Relaxed structures: HgZn2Te3

One point defect at a time was put into HgZn2Te3: Zn vacancy; Te-on-Hg antisite. The perfect cell has 30 atoms. Its lattice was held, and the atoms relaxed.

HgZn2Te3 (Cm), relaxed in r2SCAN (our DFT code):
{"group": "Cm", "cell": {"a": 7.677, "b": 13.264, "c": 4.417, "beta": 125.12}, "sites": [["Hg", "2a", 0.4963, 0.5, 0.4965], ["Te", "2a", 0.2778, 0, 0.2779], ["Te", "4b", 0.2372, 0.325, 0.2371], ["Zn", "4b", 0.0008, 0.331, 0.5007]]}

HgZn2Te3 (Cm), relaxed in LDA (CP2K):
{"group": "Cm", "cell": {"a": 7.564, "b": 13.068, "c": 4.354, "beta": 125.15}, "sites": [["Hg", "2a", 0.4964, 0.5, 0.4965], ["Te", "2a", 0.2779, 0, 0.2779], ["Te", "4b", 0.2369, 0.3249, 0.2368], ["Zn", "4b", 0.001, 0.331, 0.501]]}

A neutral Zn vacancy in HgZn2Te3 (Cm), 30-atom cell, relaxed in r2SCAN (our DFT code):
29
Lattice="-6.6254 6.6318 -3.1397 -6.6254 -6.6318 -3.1397 -8.8339 0 6.2795" pbc="T T T"
Te -11.04 -2.294 -4.652
Te -11.03 2.338 -4.63
Zn -13.261 -2.24 -3.161
Zn -8.776 2.234 -3.174
Zn -8.846 -2.22 -3.134
Zn -13.233 2.298 -3.109
Te -17.648 -0.009 -1.734
Te -13.269 0.007 -1.735
Te -8.829 0.013 -1.707
Te -4.403 -0.011 -1.739
Te -8.837 -4.3 -1.469
Te -8.831 4.341 -1.523
Zn -11.074 4.384 -0.053
Zn -11.094 -4.345 0.044
Hg -19.974 0.059 -0.046
Hg -2.085 0.066 -0.046
Hg -11.094 -0.131 0.091
Hg -6.591 -0.12 0.081
Hg -15.471 0.092 0.12
Te -15.468 -2.324 1.639
Te -11.049 2.301 1.638
Te -6.638 2.303 1.632
Te -15.453 2.448 1.597
Te -6.706 -2.337 1.749
Te -10.925 -2.349 1.75
Zn -13.207 -2.238 3.056
Zn -13.31 2.231 3.107
Zn -8.852 2.183 3.157
Te -8.816 -0.139 4.409

A neutral Zn vacancy in HgZn2Te3 (Cm), 30-atom cell, relaxed in PBEsol (our DFT code):
29
Lattice="-6.5763 6.5755 -3.1109 -6.5763 -6.5755 -3.1109 -8.7684 0 6.2218" pbc="T T T"
Te -10.962 -2.272 -4.611
Te -10.954 2.314 -4.59
Zn -8.706 2.217 -3.161
Zn -13.169 -2.221 -3.132
Zn -8.776 -2.205 -3.107
Zn -13.139 2.288 -3.069
Te -17.519 -0.005 -1.708
Te -13.167 0.008 -1.707
Te -8.756 0.016 -1.689
Te -4.379 -0.01 -1.721
Te -8.767 -4.276 -1.46
Te -8.777 4.305 -1.512
Hg -19.833 0.053 -0.051
Hg -2.074 0.053 -0.06
Zn -11.009 4.35 -0.053
Zn -10.997 -4.298 0.053
Hg -10.998 -0.121 0.086
Hg -6.543 -0.112 0.088
Hg -15.354 0.087 0.118
Te -15.34 2.465 1.541
Te -15.344 -2.305 1.622
Te -10.968 2.279 1.626
Te -6.583 2.282 1.627
Te -10.797 -2.315 1.759
Te -6.704 -2.308 1.765
Zn -13.093 -2.219 3.024
Zn -8.785 2.145 3.137
Zn -13.226 2.214 3.067
Te -8.753 -0.19 4.345

A neutral Zn vacancy in HgZn2Te3 (Cm), 30-atom cell, relaxed in LDA (CP2K):
29
Lattice="-6.5317 6.534 -3.0923 -6.5317 -6.534 -3.0923 -8.709 0 6.1846" pbc="T T T"
Te -10.887 -2.265 -4.582
Te -10.882 2.304 -4.559
Zn -13.079 -2.204 -3.114
Zn -8.714 -2.192 -3.09
Zn -8.647 2.203 -3.145
Zn -13.051 2.275 -3.049
Te -17.403 -0.005 -1.703
Te -13.077 0.008 -1.701
Te -8.696 0.016 -1.686
Te -4.35 -0.011 -1.715
Te -8.706 -4.245 -1.45
Te -8.719 4.272 -1.501
Hg -2.066 0.048 -0.054
Zn -10.938 4.323 -0.055
Hg -19.698 0.047 -0.043
Zn -10.918 -4.269 0.053
Hg -10.918 -0.112 0.086
Hg -6.502 -0.099 0.09
Hg -15.251 0.078 0.113
Te -15.236 2.454 1.528
Te -15.237 -2.297 1.616
Te -10.894 2.272 1.619
Te -6.537 2.277 1.622
Te -10.716 -2.303 1.754
Te -6.667 -2.294 1.758
Zn -13.001 -2.208 3.008
Zn -13.136 2.198 3.047
Zn -8.725 2.131 3.117
Te -8.694 -0.192 4.311

A neutral Te-on-Hg antisite in HgZn2Te3 (Cm), 30-atom cell, relaxed in r2SCAN (our DFT code):
30
Lattice="-6.6254 6.6318 -3.1397 -6.6254 -6.6318 -3.1397 -8.8339 0 6.2795" pbc="T T T"
Te -10.983 -2.272 -4.701
Te -10.983 2.272 -4.701
Zn -8.774 -2.196 -3.249
Zn -8.774 2.196 -3.249
Zn -13.107 -2.239 -3.148
Zn -13.107 2.239 -3.148
Te -13.266 0 -1.775
Te -8.886 0 -1.79
Te -4.561 0 -1.82
Te -17.633 0 -1.745
Te -8.786 -4.061 -1.34
Te -8.786 4.061 -1.34
Hg -20.01 0 -0.192
Hg -15.467 0 0.045
Hg -11.099 0 0.016
Hg -6.757 0 0.035
Zn -11.032 -4.362 0.06
Zn -11.032 4.362 0.06
Te -2.891 0 0.599
Te -15.393 -2.353 1.604
Te -6.537 -2.325 1.622
Te -6.537 2.325 1.622
Te -15.393 2.353 1.604
Te -11.007 -2.291 1.672
Te -11.007 2.291 1.672
Zn -13.207 -2.276 3.116
Zn -8.73 -2.168 3.089
Zn -8.73 2.168 3.089
Zn -13.207 2.276 3.116
Te -8.965 0 4.466

A neutral Te-on-Hg antisite in HgZn2Te3 (Cm), 30-atom cell, relaxed in PBEsol (our DFT code):
30
Lattice="-6.5763 6.5755 -3.1109 -6.5763 -6.5755 -3.1109 -8.7684 0 6.2218" pbc="T T T"
Te -10.901 -2.246 -4.663
Te -10.901 2.246 -4.663
Zn -8.704 -2.174 -3.228
Zn -8.704 2.174 -3.228
Zn -13.007 -2.221 -3.117
Zn -13.007 2.221 -3.117
Te -13.17 0 -1.753
Te -8.82 0 -1.77
Te -4.515 0 -1.799
Te -17.515 0 -1.73
Te -8.716 -4.011 -1.32
Te -8.716 4.011 -1.32
Hg -19.866 0 -0.19
Zn -10.952 -4.327 0.05
Hg -15.358 0 0.031
Hg -11.011 0 0.012
Hg -6.687 0 0.018
Zn -10.952 4.327 0.05
Te -2.874 0 0.618
Te -15.272 -2.328 1.581
Te -6.494 -2.295 1.605
Te -15.272 2.328 1.581
Te -6.494 2.295 1.605
Te -10.919 -2.269 1.653
Te -10.919 2.269 1.653
Zn -13.104 -2.257 3.083
Zn -8.668 -2.137 3.069
Zn -8.668 2.137 3.069
Zn -13.104 2.257 3.083
Te -8.95 0 4.468

A neutral Te-on-Hg antisite in HgZn2Te3 (Cm), 30-atom cell, relaxed in LDA (CP2K):
30
Lattice="-6.5317 6.534 -3.0923 -6.5317 -6.534 -3.0923 -8.709 0 6.1846" pbc="T T T"
Te -10.829 -2.236 -4.633
Te -10.829 2.236 -4.633
Zn -8.644 -2.157 -3.213
Zn -8.644 2.157 -3.213
Zn -12.919 -2.211 -3.095
Zn -12.919 2.211 -3.095
Te -8.757 0 -1.762
Te -4.492 0 -1.808
Te -17.401 0 -1.723
Te -13.082 0 -1.749
Te -8.652 -3.965 -1.306
Te -8.652 3.965 -1.306
Hg -19.731 0 -0.181
Zn -10.872 -4.299 0.05
Hg -15.254 0 0.03
Hg -10.935 0 0.013
Hg -6.63 0 0.022
Zn -10.872 4.299 0.05
Te -2.848 0 0.615
Te -15.17 -2.32 1.569
Te -10.846 -2.259 1.646
Te -6.449 -2.284 1.604
Te -15.17 2.32 1.569
Te -10.846 2.259 1.646
Te -6.449 2.284 1.604
Zn -8.611 -2.119 3.049
Zn -8.611 2.119 3.049
Zn -13.019 -2.246 3.06
Zn -13.019 2.246 3.06
Te -8.9 0 4.443
